Relaxed structures: Ni3Cu3Sn2

In Ni3Cu3Sn2, every Sn atom was replaced by Al or In. Each began in the structure of Ni3Cu3Sn2, and the atoms and the lattice relaxed within its symmetry.

Ni3Cu3Al2 (R-3m), relaxed in PBE:
{"group": "R-3m", "cell": {"a": 4.067, "c": 20.038}, "sites": [["Al", "6c", 0, 0, 0.2438], ["Cu", "3a", 0, 0, 0], ["Cu", "6c", 0, 0, 0.3753], ["Ni", "3b", 0, 0, 0.5], ["Ni", "6c", 0, 0, 0.1235]]}

Ni3Cu3In2 (R-3m), unstable to distortion according to a learned potential, relaxed in PBE:
{"group": "R-3m", "cell": {"a": 4.267, "c": 20.9}, "sites": [["Cu", "3a", 0, 0, 0], ["Cu", "6c", 0, 0, 0.3751], ["In", "6c", 0, 0, 0.2457], ["Ni", "3b", 0, 0, 0.5], ["Ni", "6c", 0, 0, 0.1235]]}

Ni3Cu3Al2 (R-3m), held on the lattice of Ni3Cu3Sn2, relaxed in PBE:
{"group": "R-3m", "cell": {"a": 4.272, "c": 20.968}, "sites": [["Al", "6c", 0, 0, 0.2404], ["Cu", "3a", 0, 0, 0], ["Cu", "6c", 0, 0, 0.3772], ["Ni", "3b", 0, 0, 0.5], ["Ni", "6c", 0, 0, 0.1219]]}
